Relaxed structures: Ge5Si

Films of Ge5Si were cut with (001), (010) or (100) faces. Hydrogen caps every broken bond. Indices refer to the conventional cell of the ordered crystal (P21/m). On the cubic axes of the simpler crystal in which Si and Ge aren't told apart, (001) is of the type {111}, (010) is of the type {110} and (100) is of the type {211}. The in-plane lattice was held at the bulk's, and all atoms relaxed.

Ge5Si (P21/m), relaxed in r2SCAN+SOC:
{"group": "P2_1/m", "cell": {"a": 6.889, "b": 3.985, "c": 9.746, "beta": 90.07}, "sites": [["Ge", "2e", 0.0799, 0.25, 0.7945], ["Ge", "2e", 0.083, 0.25, 0.5428], ["Ge", "2e", 0.2501, 0.75, 0.879], ["Ge", "2e", 0.413, 0.25, 0.2057], ["Ge", "2e", 0.4165, 0.25, 0.4578], ["Si", "2e", 0.2501, 0.75, 0.1252]]}

The (001) surface of Ge5Si (P21/m), 9.7 Å film, hydrogen-capped, relaxed in HSE06:
16
Lattice="3.9915 0 0 0 6.9013 0 0 0 23.5052" pbc="T T F"
H 0.998 1.726 6.638
H 2.994 5.166 6.559
Si 0.998 1.721 8.133
Ge 2.994 5.169 8.103
Ge 2.994 2.844 8.888
Ge 0.998 6.344 8.884
Ge 2.994 2.865 11.341
Ge 0.998 6.321 11.333
Ge 2.994 0.563 12.172
Ge 0.998 4.019 12.164
Ge 2.994 0.54 14.621
Ge 0.998 4.04 14.617
Ge 0.998 1.715 15.402
Si 2.994 5.163 15.372
H 0.998 1.718 16.946
H 2.994 5.158 16.867

The (001) surface of Ge5Si (P21/m), 9.7 Å film, hydrogen-capped, relaxed in PBEsol:
16
Lattice="3.9856 0 0 0 6.8848 0 0 0 23.5052" pbc="T T F"
H 0.996 1.726 6.635
H 2.989 5.155 6.562
Si 0.996 1.719 8.143
Ge 2.989 5.157 8.115
Ge 2.989 2.837 8.897
Ge 0.996 6.33 8.893
Ge 2.989 2.858 11.343
Ge 0.996 6.307 11.335
Ge 2.989 0.561 12.171
Ge 0.996 4.009 12.162
Ge 2.989 0.538 14.613
Ge 0.996 4.03 14.608
Ge 0.996 1.71 15.39
Si 2.989 5.148 15.362
H 0.996 1.713 16.943
H 2.989 5.142 16.87

The (001) surface of Ge5Si (P21/m), 9.7 Å film, hydrogen-capped, relaxed in r2SCAN:
16
Lattice="3.9853 0 0 0 6.8896 0 0 0 23.5052" pbc="T T F"
H 0.996 1.725 6.646
H 2.989 5.157 6.574
Si 0.996 1.719 8.14
Ge 2.989 5.16 8.115
Ge 2.989 2.839 8.895
Ge 0.996 6.333 8.891
Ge 2.989 2.86 11.343
Ge 0.996 6.31 11.335
Ge 2.989 0.562 12.17
Ge 0.996 4.012 12.163
Ge 2.989 0.539 14.614
Ge 0.996 4.034 14.61
Ge 0.996 1.712 15.39
Si 2.989 5.153 15.365
H 0.996 1.715 16.931
H 2.989 5.148 16.86

The (001) surface of Ge5Si (P21/m), 9.7 Å film, hydrogen-capped, relaxed in r2SCAN+SOC:
16
Lattice="3.9849 0 0 0 6.8892 0 0 0 23.5052" pbc="T T F"
H 0.996 1.724 6.646
H 2.989 5.157 6.575
Si 0.996 1.719 8.141
Ge 2.989 5.16 8.115
Ge 2.989 2.839 8.896
Ge 0.996 6.333 8.892
Ge 2.989 2.86 11.343
Ge 0.996 6.31 11.335
Ge 2.989 0.562 12.17
Ge 0.996 4.012 12.163
Ge 2.989 0.539 14.614
Ge 0.996 4.033 14.61
Ge 0.996 1.712 15.39
Si 2.989 5.153 15.365
H 0.996 1.715 16.93
H 2.989 5.148 16.859

The (010) surface of Ge5Si (P21/m), 8.0 Å film, hydrogen-capped, relaxed in r2SCAN+SOC:
36
Lattice="9.7461 0.0028 0 -0.0102 6.8892 0 0 0 21.5526" pbc="T T F"
H 4.957 0.155 6.553
H 8.048 1.042 6.56
H 1.729 2.432 6.641
H 4.808 3.287 6.552
H 8.242 4.758 6.609
H 1.484 5.637 6.557
Si 1.211 1.712 7.843
Ge 8.573 1.744 7.824
Ge 5.29 4.032 7.809
Ge 4.437 6.306 7.803
Ge 2.004 6.353 7.816
Ge 7.723 4.027 7.859
Ge 5.286 0.571 9.778
Ge 7.738 0.552 9.783
Ge 2.001 2.847 9.794
Ge 4.456 2.871 9.78
Ge 1.176 5.166 9.782
Si 8.523 5.174 9.795
Si 1.213 1.718 11.757
Ge 8.56 1.726 11.77
Ge 5.28 4.021 11.772
Ge 7.735 4.045 11.759
Ge 1.998 6.34 11.77
Ge 4.45 6.321 11.775
Ge 7.732 0.539 13.737
Ge 5.299 0.586 13.75
Ge 2.013 2.865 13.694
Ge 4.446 2.86 13.744
Ge 1.163 5.148 13.729
Si 8.525 5.18 13.71
H 1.494 2.134 14.944
H 8.007 4.46 14.912
H 8.252 1.256 14.995
H 4.928 3.605 15.001
H 1.688 5.85 14.992
H 4.779 6.737 14.999

The (100) surface of Ge5Si (P21/m), 13.8 Å film, hydrogen-capped, relaxed in HSE06:
32
Lattice="3.9915 0 0 0 9.7631 0 0 0 28.5081" pbc="T T F"
H 0.998 1.48 6.555
H 2.192 4.978 7.155
H 3.795 4.978 7.155
H 2.994 8.063 7.695
Ge 0.998 4.455 7.935
Ge 0.998 2.018 8.002
Si 2.994 1.233 9.097
Ge 2.994 8.605 9.139
Ge 0.998 5.311 10.219
Ge 0.998 7.765 10.272
Ge 2.994 2.019 11.363
Ge 2.994 4.477 11.371
Ge 0.998 1.195 12.532
Si 0.998 8.554 12.539
Ge 2.994 5.311 13.675
Ge 2.994 7.773 13.658
Ge 0.998 2.027 14.85
Ge 0.998 4.489 14.833
Si 2.994 1.246 15.969
Ge 2.994 8.605 15.976
Ge 0.998 5.322 17.137
Ge 0.998 7.78 17.145
Ge 2.994 2.034 18.236
Ge 2.994 4.489 18.289
Ge 0.998 1.195 19.369
Si 0.998 8.567 19.412
Ge 2.994 7.782 20.507
Ge 2.994 5.345 20.573
H 0.998 1.736 20.814
H 0.196 4.822 21.353
H 1.8 4.822 21.353
H 2.994 8.32 21.953

The (100) surface of Ge5Si (P21/m), 13.8 Å film, hydrogen-capped, relaxed in PBEsol:
32
Lattice="3.9856 0 0 0 9.7406 0 0 0 28.5081" pbc="T T F"
H 0.996 1.478 6.565
H 2.215 4.965 7.177
H 3.763 4.965 7.177
H 2.989 8.026 7.703
Ge 0.996 2.014 8.022
Ge 0.996 4.446 7.953
Si 2.989 1.227 9.108
Ge 2.989 8.581 9.153
Ge 0.996 5.297 10.231
Ge 0.996 7.747 10.285
Ge 2.989 2.011 11.369
Ge 2.989 4.464 11.378
Ge 0.996 1.193 12.537
Si 0.996 8.534 12.545
Ge 2.989 5.298 13.677
Ge 2.989 7.755 13.659
Ge 0.996 2.023 14.849
Ge 0.996 4.479 14.832
Si 2.989 1.243 15.963
Ge 2.989 8.585 15.971
Ge 0.996 5.313 17.131
Ge 0.996 7.766 17.139
Ge 2.989 2.03 18.223
Ge 2.989 4.48 18.277
Ge 0.996 1.196 19.355
Si 0.996 8.55 19.4
Ge 2.989 7.763 20.486
Ge 2.989 5.331 20.555
H 0.996 1.751 20.805
H 0.222 4.812 21.331
H 1.771 4.812 21.331
H 2.989 8.299 21.943

The (100) surface of Ge5Si (P21/m), 13.8 Å film, hydrogen-capped, relaxed in r2SCAN:
32
Lattice="3.9853 0 0 0 9.7467 0 0 0 28.5081" pbc="T T F"
H 0.996 1.486 6.571
H 2.19 4.97 7.177
H 3.788 4.97 7.177
H 2.989 8.044 7.707
Ge 0.996 2.017 8.015
Ge 0.996 4.449 7.953
Si 2.989 1.23 9.105
Ge 2.989 8.588 9.147
Ge 0.996 5.302 10.229
Ge 0.996 7.751 10.279
Ge 2.989 2.016 11.368
Ge 2.989 4.47 11.377
Ge 0.996 1.194 12.536
Si 0.996 8.54 12.541
Ge 2.989 5.301 13.677
Ge 2.989 7.759 13.659
Ge 0.996 2.024 14.849
Ge 0.996 4.482 14.831
Si 2.989 1.243 15.967
Ge 2.989 8.589 15.972
Ge 0.996 5.314 17.131
Ge 0.996 7.767 17.14
Ge 2.989 2.032 18.229
Ge 2.989 4.482 18.279
Ge 0.996 1.195 19.361
Si 0.996 8.553 19.403
Ge 2.989 7.766 20.493
Ge 2.989 5.335 20.555
H 0.996 1.739 20.801
H 0.197 4.813 21.331
H 1.795 4.813 21.331
H 2.989 8.297 21.938

The (100) surface of Ge5Si (P21/m), 13.8 Å film, hydrogen-capped, relaxed in r2SCAN+SOC:
32
Lattice="3.9849 0 0 0 9.7461 0 0 0 28.5081" pbc="T T F"
H 0.996 1.486 6.571
H 2.19 4.97 7.177
H 3.788 4.97 7.177
H 2.989 8.044 7.707
Ge 0.996 2.018 8.016
Ge 0.996 4.449 7.953
Si 2.989 1.23 9.105
Ge 2.989 8.587 9.148
Ge 0.996 5.301 10.229
Ge 0.996 7.751 10.279
Ge 2.989 2.016 11.368
Ge 2.989 4.469 11.377
Ge 0.996 1.194 12.536
Si 0.996 8.539 12.541
Ge 2.989 5.301 13.677
Ge 2.989 7.758 13.659
Ge 0.996 2.024 14.849
Ge 0.996 4.481 14.831
Si 2.989 1.243 15.967
Ge 2.989 8.588 15.972
Ge 0.996 5.313 17.131
Ge 0.996 7.767 17.14
Ge 2.989 2.032 18.229
Ge 2.989 4.481 18.279
Ge 0.996 1.195 19.361
Si 0.996 8.553 19.403
Ge 2.989 7.765 20.493
Ge 2.989 5.334 20.555
H 0.996 1.739 20.801
H 0.197 4.813 21.331
H 1.795 4.813 21.331
H 2.989 8.296 21.937
